Computed properties of Zr5Ru (P4/mmm)

The starting structure is a calculated one from the Alexandria database (agm003204163).

Method
r2SCAN: meta-GGA DFT (our DFT code), gave the structure
HSE06: hybrid DFT (our DFT code), at the r2SCAN geometry
PBEsol: plane-wave DFT (our DFT code), relaxed for itself
PET-OMAD-S: machine-learned potential, relaxed for itself

Computing times, on virtual CPUs of a shared Intel Xeon server
Method | k-points | One run
r2SCAN (our DFT code) | 13×13×4 | 90 s on 1 CPU
r2SCAN (VASP) | 13×13×4 | not given
PBEsol (our DFT code) | 13×13×4 | 72 s on 1 CPU
r2SCAN+D3(BJ) (our DFT code) | 13×13×4 | 74 s on 1 CPU
HSE06 (our DFT code) | 12×12×4 | 64 s on 8 CPUs
PET-OMAD-S | n/a | under 1 s on 1 CPU
One run is the wall time to compute the 6-atom cell from scratch, at fixed geometry with those k-points, plus any analysis of its bands, orbitals and charges, which differs between methods.

HSE06 tends to make a metal's bands too wide and its moments too large, so a GGA is often nearer to measurement. The density of states is a broadened average over interpolated bands, and can be 20% or more from the value at the Fermi level itself.

Structure
data_Zr5Ru
_symmetry_space_group_name_H-M 'P4/mmm'
_symmetry_Int_Tables_number 123
_cell_length_a 3.266
_cell_length_b 3.266
_cell_length_c 11.95
_cell_angle_alpha 90
_cell_angle_beta 90
_cell_angle_gamma 90
loop_
_atom_site_label
_atom_site_fract_x
_atom_site_fract_y
_atom_site_fract_z
Zr1 0 0 0
Zr2 0 0 0.3646
Zr3 0.5 0.5 0.1854
Ru1 0.5 0.5 0.5

Stability
At 0 K, PBEsol finds no imaginary vibration at the zone centre.

Properties
Property | r2SCAN | HSE06 | PBEsol | PET-OMAD-S
Formation energy (eV/atom) | −0.207 | n/a | −0.196 | −0.188
Volume per atom (Å³) | 21.24 | n/a | 20.40 | 20.33
Bulk modulus (GPa) | n/a | n/a | 117 | 99
Density of states at E_F (states/eV per atom) | 0.97 | 0.78 | 1.02 | n/a
Shear modulus (GPa) | n/a | n/a | 50 | 36
Debye temperature from elasticity (K) | n/a | n/a | 313 | 266
Highest phonon at Γ (cm⁻¹) | n/a | n/a | 220 | 209

It has no band gap in r2SCAN, and the states at the Fermi level are mainly Zr d. It has none in HSE06 either.